Tetragonal Pd2Si3 from first principles

This crystal was built from Co2Si3 (P-4c2) by replacing Co by Pt, then replacing Pt by Pd.

VASP relaxed the cell in r2SCAN, with PBE PAW potentials (Si, Pd), a 450 eV cutoff, Gaussian smearing of 0.1 eV. A copy was also relaxed with PBEsol (VASP) and the machine-learned potential PET-OMat-S.

Computing times, on virtual CPUs of a shared Intel Xeon server
Method | k-points | One run
r2SCAN (VASP) | 5×5×4 | not given
r2SCAN (GPAW) | 5×5×4 | 18 min on 8 CPUs
PBEsol (VASP) | 5×5×4 | not given
LAK (VASP) | 5×5×4 | not given
SCAN+rVV10 (VASP) | 5×5×4 | not given
PET-OMat-S | n/a | under 1 s on 1 CPU
One run is the wall time to compute the 20-atom cell from scratch, at fixed geometry with those k-points, plus any analysis of its bands, orbitals and charges, which differs between methods.

A machine-learned potential finds that this structure, once disturbed, distorts and gains at least 84 meV per atom. The density of states is a broadened average over interpolated bands, and can be 20% or more from the value at the Fermi level itself.

The crystal is tetragonal (P-4c2). Its primitive cell in extended XYZ format, in Å:
20
Lattice="5.7671 0 0 0 5.7671 0 0 0 9.242" pbc="T T T"
Si 1.855 1.855 2.311
Si 1.855 3.912 6.932
Si 3.912 3.912 2.311
Si 3.912 1.855 6.932
Si 0.87 1.947 8.155
Si 1.947 4.897 1.087
Si 4.897 3.82 8.155
Si 3.82 0.87 1.087
Si 4.897 1.947 3.534
Si 3.82 4.897 5.708
Si 0.87 3.82 3.534
Si 1.947 0.87 5.708
Pd 0 0 2.311
Pd 0 0 6.932
Pd 2.884 2.884 0
Pd 2.884 2.884 4.621
Pd 0 2.884 1.064
Pd 2.884 0 8.178
Pd 0 2.884 5.685
Pd 2.884 0 3.557

At 0 K, PET-OMat-S finds it unstable, with imaginary vibration at the zone centre (down to 61i cm⁻¹).

Property | Method and value
Formation energy (eV/atom) | r2SCAN gives −0.095, PBEsol gives −0.248, PET-OMat-S gives −0.190
Volume per atom (Å³) | r2SCAN gives 15.37, PBEsol gives 15.09, PET-OMat-S gives 15.70
Density of states within 0.4 eV of E_F (states/eV per atom) | r2SCAN gives 0.37, PBEsol gives 0.39

It has no band gap in r2SCAN, and the states at the Fermi level are mainly Pd d and Si p.